Relaxed structures: MgCdZn4S6

Biaxial strain was applied to MgCdZn4S6 in the (11-20) plane. Positive strain is tensile. Indices refer to the conventional cell of the ordered crystal (R3m). The atoms and the rest of the lattice relaxed, so that the only stress is the imposed one.

MgCdZn4S6 (R3m), -1% biaxial strain in the (11-20) plane, relaxed in LDA (VASP):
{"group": "Cm", "cell": {"a": 6.562, "b": 3.865, "c": 18.883, "beta": 96.65}, "sites": [["Cd", "2a", 0.3871, 0, 0.1723], ["Mg", "2a", 0.2808, 0, 0.8289], ["S", "2a", 0.0316, 0, 0.117], ["S", "2a", 0.1022, 0.5, 0.7832], ["S", "2a", 0.2103, 0, 0.6234], ["S", "2a", 0.3192, 0, 0.9574], ["S", "2a", 0.3206, 0.5, 0.4638], ["S", "2a", 0.4298, 0, 0.304], ["Zn", "2a", 0.0588, 0.5, 0.6614], ["Zn", "2a", 0.169, 0, 0.5014], ["Zn", "2a", 0.2781, 0.5, 0.3417], ["Zn", "2a", 0.496, 0.5, 0.9955]]}

MgCdZn4S6 (R3m), -0.5% biaxial strain in the (11-20) plane, relaxed in LDA (VASP):
{"group": "Cm", "cell": {"a": 6.595, "b": 3.845, "c": 18.979, "beta": 96.65}, "sites": [["Cd", "2a", 0.3897, 0, 0.1725], ["Mg", "2a", 0.2781, 0, 0.8291], ["S", "2a", 0.0361, 0, 0.117], ["S", "2a", 0.0976, 0.5, 0.7829], ["S", "2a", 0.2085, 0, 0.6231], ["S", "2a", 0.3195, 0, 0.9574], ["S", "2a", 0.3207, 0.5, 0.4636], ["S", "2a", 0.4322, 0, 0.3039], ["Zn", "2a", 0.0558, 0.5, 0.6614], ["Zn", "2a", 0.1679, 0, 0.5015], ["Zn", "2a", 0.2794, 0.5, 0.3419], ["Zn", "2a", 0.4978, 0.5, 0.9959]]}

MgCdZn4S6 (R3m), +0.5% biaxial strain in the (11-20) plane, relaxed in LDA (VASP):
{"group": "Cm", "cell": {"a": 6.661, "b": 3.809, "c": 19.169, "beta": 96.65}, "sites": [["Cd", "2a", 0.108, 0.5, 0.8273], ["Mg", "2a", 0.225, 0.5, 0.1707], ["S", "2a", 0.0634, 0.5, 0.6965], ["S", "2a", 0.1787, 0, 0.5368], ["S", "2a", 0.1813, 0.5, 0.0428], ["S", "2a", 0.2932, 0.5, 0.3772], ["S", "2a", 0.4088, 0, 0.2175], ["S", "2a", 0.4582, 0.5, 0.8832], ["Zn", "2a", 0.0004, 0, 0.0036], ["Zn", "2a", 0.2182, 0, 0.6578], ["Zn", "2a", 0.3337, 0.5, 0.4982], ["Zn", "2a", 0.4479, 0, 0.3383]]}

MgCdZn4S6 (R3m), +1% biaxial strain in the (11-20) plane, relaxed in LDA (VASP):
{"group": "Cm", "cell": {"a": 6.695, "b": 3.792, "c": 19.265, "beta": 96.65}, "sites": [["Cd", "2a", 0.107, 0.5, 0.8272], ["Mg", "2a", 0.2261, 0.5, 0.1706], ["S", "2a", 0.0618, 0.5, 0.6967], ["S", "2a", 0.1783, 0, 0.537], ["S", "2a", 0.1815, 0.5, 0.0429], ["S", "2a", 0.2939, 0.5, 0.3774], ["S", "2a", 0.4115, 0, 0.2177], ["S", "2a", 0.4556, 0.5, 0.8832], ["Zn", "2a", 0.2176, 0, 0.6577], ["Zn", "2a", 0.3343, 0.5, 0.498], ["Zn", "2a", 0.4496, 0, 0.3382], ["Zn", "2a", 0.4994, 0.5, 0.0034]]}

MgCdZn4S6 (R3m), +1% biaxial strain in the (11-20) plane, other dimensions held, relaxed in LDA (VASP):
{"group": "Cm", "cell": {"a": 6.695, "b": 3.827, "c": 19.265, "beta": 96.65}, "sites": [["Cd", "2a", 0.1082, 0.5, 0.8275], ["Mg", "2a", 0.225, 0.5, 0.1707], ["S", "2a", 0.0635, 0.5, 0.6967], ["S", "2a", 0.1786, 0, 0.5369], ["S", "2a", 0.1813, 0.5, 0.0427], ["S", "2a", 0.293, 0.5, 0.3772], ["S", "2a", 0.4088, 0, 0.2175], ["S", "2a", 0.4583, 0.5, 0.883], ["Zn", "2a", 0.0004, 0, 0.0034], ["Zn", "2a", 0.2183, 0, 0.6578], ["Zn", "2a", 0.3336, 0.5, 0.4982], ["Zn", "2a", 0.4477, 0, 0.3382]]}
